Relaxed structures: LaZnSbO

Films of LaZnSbO with (100) faces were cut to different thicknesses. Each has the bulk's composition, and bare surfaces. Indices refer to the conventional cell of the ordered crystal (P4/nmm). The in-plane lattice was held at the bulk's, and all atoms relaxed.

The (100) surface of LaZnSbO (P4/nmm), 4.2 Å film, relaxed in PBE (VASP):
8
Lattice="4.2475 0 0 0 9.6409 0 0 0 15.1238" pbc="T T F"
Sb 0 3.485 5.911
Zn 2.124 4.782 6.788
O 2.124 9.074 6.788
La 0 8.21 7.326
La 2.124 1.431 7.798
O 0 0.567 8.336
Zn 0 4.859 8.336
Sb 2.124 6.156 9.212

The (100) surface of LaZnSbO (P4/nmm), 6.4 Å film, relaxed in PBE (VASP):
12
Lattice="4.2475 0 0 0 9.6409 0 0 0 17.2476" pbc="T T F"
Sb 0 3.176 6.195
La 0 8.682 6.691
O 2.124 9.525 6.7
Zn 2.124 4.553 6.823
O 0 0.197 8.624
La 2.124 1.379 8.624
Zn 0 4.525 8.624
Sb 2.124 6.622 8.624
Zn 2.124 4.553 10.424
O 2.124 9.525 10.548
La 0 8.682 10.557
Sb 0 3.176 11.053

The (100) surface of LaZnSbO (P4/nmm), 8.5 Å film, relaxed in PBE (VASP):
16
Lattice="4.2475 0 0 0 9.6409 0 0 0 19.3714" pbc="T T F"
Sb 0 3 6.276
O 2.124 9.445 6.716
Zn 2.124 4.408 6.767
La 0 8.577 6.754
Zn 0 4.638 8.54
Sb 2.124 6.494 8.504
La 2.124 1.236 8.592
O 0 0.039 8.688
O 2.124 9.602 10.683
Zn 2.124 5.003 10.832
La 0 8.404 10.779
Sb 0 3.147 10.868
La 2.124 1.064 12.618
Zn 0 5.233 12.605
O 0 0.196 12.655
Sb 2.124 6.641 13.095
